Relaxed structures: Sr3Ru2SnO9

Biaxial strain was applied to Sr3Ru2SnO9 in the (001) plane. Positive strain is tensile. The atoms and the rest of the lattice relaxed, so that the only stress is the imposed one.

Sr3Ru2SnO9 (Cmmm), -1.5% biaxial strain in the (001) plane, spin-polarized, relaxed in PBE (VASP):
{"group": "Cmmm", "cell": {"a": 5.605, "b": 16.79, "c": 4.052}, "sites": [["O", "2c", 0, 0.5, 0.5], ["O", "4e", 0.25, 0.25, 0], ["O", "4j", 0, 0.1677, 0.5], ["O", "8p", 0.2459, 0.0854, 0], ["Ru", "4i", 0, 0.1694, 0], ["Sn", "2b", 0, 0.5, 0], ["Sr", "2d", 0, 0, 0.5], ["Sr", "4j", 0, 0.3313, 0.5]]}

Sr3Ru2SnO9 (Cmmm), -0.75% biaxial strain in the (001) plane, spin-polarized, relaxed in PBE (VASP):
{"group": "Cmmm", "cell": {"a": 5.647, "b": 16.918, "c": 4.035}, "sites": [["O", "2c", 0, 0.5, 0.5], ["O", "4e", 0.25, 0.25, 0], ["O", "4j", 0, 0.1677, 0.5], ["O", "8p", 0.2459, 0.0855, 0], ["Ru", "4i", 0, 0.1694, 0], ["Sn", "2b", 0, 0.5, 0], ["Sr", "2d", 0, 0, 0.5], ["Sr", "4j", 0, 0.3312, 0.5]]}

Sr3Ru2SnO9 (Cmmm), +0.75% biaxial strain in the (001) plane, spin-polarized, relaxed in PBE (VASP):
{"group": "Cmmm", "cell": {"a": 5.733, "b": 17.173, "c": 4.003}, "sites": [["O", "2c", 0, 0.5, 0.5], ["O", "4e", 0.25, 0.25, 0], ["O", "4j", 0, 0.168, 0.5], ["O", "8p", 0.2456, 0.0856, 0], ["Ru", "4i", 0, 0.1695, 0], ["Sn", "2b", 0, 0.5, 0], ["Sr", "2d", 0, 0, 0.5], ["Sr", "4j", 0, 0.3309, 0.5]]}

Sr3Ru2SnO9 (Cmmm), +1.5% biaxial strain in the (001) plane, spin-polarized, relaxed in PBE (VASP):
{"group": "Cmmm", "cell": {"a": 5.775, "b": 17.301, "c": 3.988}, "sites": [["O", "2c", 0, 0.5, 0.5], ["O", "4e", 0.25, 0.25, 0], ["O", "4j", 0, 0.1683, 0.5], ["O", "8p", 0.2454, 0.0856, 0], ["Ru", "4i", 0, 0.1695, 0], ["Sn", "2b", 0, 0.5, 0], ["Sr", "2d", 0, 0, 0.5], ["Sr", "4j", 0, 0.3307, 0.5]]}

Sr3Ru2SnO9 (Cmmm), +1.5% biaxial strain in the (001) plane, other dimensions held, spin-polarized, relaxed in PBE (VASP):
{"group": "Cmmm", "cell": {"a": 5.775, "b": 17.301, "c": 4.019}, "sites": [["O", "2c", 0, 0.5, 0.5], ["O", "4e", 0.25, 0.25, 0], ["O", "4j", 0, 0.1687, 0.5], ["O", "8p", 0.2453, 0.0856, 0], ["Ru", "4i", 0, 0.1695, 0], ["Sn", "2b", 0, 0.5, 0], ["Sr", "2d", 0, 0, 0.5], ["Sr", "4j", 0, 0.3306, 0.5]]}
